Relaxed structures: TaRuIrAl

In TaRuIrAl, every Ru atom was replaced by Co, Cu or Rh. Each began in the structure of TaRuIrAl, and the atoms and the lattice relaxed within its symmetry.

TaRuIrAl (Pmmm), relaxed in PBEsol (our DFT code):
{"group": "Pmmm", "cell": {"a": 3.363, "b": 4.131, "c": 4.216}, "sites": [["Al", "1g", 0, 0.5, 0.5], ["Ir", "1d", 0.5, 0, 0.5], ["Ru", "1f", 0.5, 0.5, 0], ["Ta", "1a", 0, 0, 0]]}

TaRuIrAl (Pmmm), relaxed in LDA (VASP):
{"group": "Pmmm", "cell": {"a": 3.352, "b": 4.104, "c": 4.202}, "sites": [["Al", "1g", 0, 0.5, 0.5], ["Ir", "1d", 0.5, 0, 0.5], ["Ru", "1f", 0.5, 0.5, 0], ["Ta", "1a", 0, 0, 0]]}

TaRuIrAl (Pmmm), relaxed in rMS-RPBEl (VASP):
{"group": "Pmmm", "cell": {"a": 3.366, "b": 4.161, "c": 4.224}, "sites": [["Al", "1g", 0, 0.5, 0.5], ["Ir", "1d", 0.5, 0, 0.5], ["Ru", "1f", 0.5, 0.5, 0], ["Ta", "1a", 0, 0, 0]]}

TaRuIrAl (Pmmm), relaxed in HSEsol (our DFT code):
{"group": "Pmmm", "cell": {"a": 3.342, "b": 4.122, "c": 4.192}, "sites": [["Al", "1g", 0, 0.5, 0.5], ["Ir", "1d", 0.5, 0, 0.5], ["Ru", "1f", 0.5, 0.5, 0], ["Ta", "1a", 0, 0, 0]]}

TaRuIrAl (Pmmm), relaxed in HSE06 (our DFT code):
{"group": "Pmmm", "cell": {"a": 3.365, "b": 4.146, "c": 4.214}, "sites": [["Al", "1g", 0, 0.5, 0.5], ["Ir", "1d", 0.5, 0, 0.5], ["Ru", "1f", 0.5, 0.5, 0], ["Ta", "1a", 0, 0, 0]]}

TaRuIrAl (Pmmm), relaxed in vdW-DF-cx (SIESTA):
{"group": "Pmmm", "cell": {"a": 3.373, "b": 4.144, "c": 4.237}, "sites": [["Al", "1g", 0, 0.5, 0.5], ["Ir", "1d", 0.5, 0, 0.5], ["Ru", "1f", 0.5, 0.5, 0], ["Ta", "1a", 0, 0, 0]]}

TaCuIrAl (Pmmm), unstable to distortion according to a learned potential, relaxed in r2SCAN (our DFT code):
{"group": "Pmmm", "cell": {"a": 3.358, "b": 4.126, "c": 4.249}, "sites": [["Al", "1g", 0, 0.5, 0.5], ["Cu", "1d", 0.5, 0, 0.5], ["Ir", "1f", 0.5, 0.5, 0], ["Ta", "1a", 0, 0, 0]]}

TaRhIrAl (Pmmm), unstable to distortion according to a learned potential, relaxed in LDA (VASP):
{"group": "Pmmm", "cell": {"a": 3.558, "b": 4.016, "c": 4.076}, "sites": [["Al", "1g", 0, 0.5, 0.5], ["Ir", "1f", 0.5, 0.5, 0], ["Rh", "1d", 0.5, 0, 0.5], ["Ta", "1a", 0, 0, 0]]}

TaRhIrAl (Pmmm), unstable to distortion according to a learned potential, relaxed in r2SCAN (our DFT code):
{"group": "Pmmm", "cell": {"a": 3.589, "b": 4.047, "c": 4.111}, "sites": [["Al", "1g", 0, 0.5, 0.5], ["Ir", "1f", 0.5, 0.5, 0], ["Rh", "1d", 0.5, 0, 0.5], ["Ta", "1a", 0, 0, 0]]}

TaRhIrAl (Pmmm), unstable to distortion according to a learned potential, relaxed in rMS-RPBEl (VASP):
{"group": "Pmmm", "cell": {"a": 3.587, "b": 4.039, "c": 4.116}, "sites": [["Al", "1g", 0, 0.5, 0.5], ["Ir", "1f", 0.5, 0.5, 0], ["Rh", "1d", 0.5, 0, 0.5], ["Ta", "1a", 0, 0, 0]]}

TaRhIrAl (Pmmm), unstable to distortion according to a learned potential, relaxed in HSEsol (our DFT code):
{"group": "Pmmm", "cell": {"a": 3.567, "b": 4.017, "c": 4.063}, "sites": [["Al", "1g", 0, 0.5, 0.5], ["Ir", "1f", 0.5, 0.5, 0], ["Rh", "1d", 0.5, 0, 0.5], ["Ta", "1a", 0, 0, 0]]}

TaRhIrAl (Pmmm), unstable to distortion according to a learned potential, relaxed in HSE06 (our DFT code):
{"group": "Pmmm", "cell": {"a": 3.589, "b": 4.042, "c": 4.089}, "sites": [["Al", "1g", 0, 0.5, 0.5], ["Ir", "1f", 0.5, 0.5, 0], ["Rh", "1d", 0.5, 0, 0.5], ["Ta", "1a", 0, 0, 0]]}

TaRhIrAl (Pmmm), unstable to distortion according to a learned potential, relaxed in vdW-DF-cx (SIESTA):
{"group": "Pmmm", "cell": {"a": 3.579, "b": 4.056, "c": 4.112}, "sites": [["Al", "1g", 0, 0.5, 0.5], ["Ir", "1f", 0.5, 0.5, 0], ["Rh", "1d", 0.5, 0, 0.5], ["Ta", "1a", 0, 0, 0]]}

TaCoIrAl (Pmmm), held on the lattice of TaRuIrAl, spin-polarized, relaxed in PBEsol (our DFT code):
{"group": "Pmmm", "cell": {"a": 3.363, "b": 4.131, "c": 4.216}, "sites": [["Al", "1g", 0, 0.5, 0.5], ["Co", "1f", 0.5, 0.5, 0], ["Ir", "1d", 0.5, 0, 0.5], ["Ta", "1a", 0, 0, 0]]}

TaCoIrAl (Pmmm), held on the lattice of TaRuIrAl, spin-polarized, relaxed in r2SCAN (our DFT code):
{"group": "Pmmm", "cell": {"a": 3.366, "b": 4.153, "c": 4.234}, "sites": [["Al", "1g", 0, 0.5, 0.5], ["Co", "1f", 0.5, 0.5, 0], ["Ir", "1d", 0.5, 0, 0.5], ["Ta", "1a", 0, 0, 0]]}

TaCoIrAl (Pmmm), held on the lattice of TaRuIrAl, spin-polarized, relaxed in HSEsol (our DFT code) (doubtful):
{"group": "Pmmm", "cell": {"a": 3.342, "b": 4.122, "c": 4.192}, "sites": [["Al", "1g", 0, 0.5, 0.5], ["Co", "1f", 0.5, 0.5, 0], ["Ir", "1d", 0.5, 0, 0.5], ["Ta", "1a", 0, 0, 0]]}

TaCoIrAl (Pmmm), held on the lattice of TaRuIrAl, spin-polarized, relaxed in HSE06 (our DFT code) (doubtful):
{"group": "Pmmm", "cell": {"a": 3.365, "b": 4.146, "c": 4.214}, "sites": [["Al", "1g", 0, 0.5, 0.5], ["Co", "1f", 0.5, 0.5, 0], ["Ir", "1d", 0.5, 0, 0.5], ["Ta", "1a", 0, 0, 0]]}
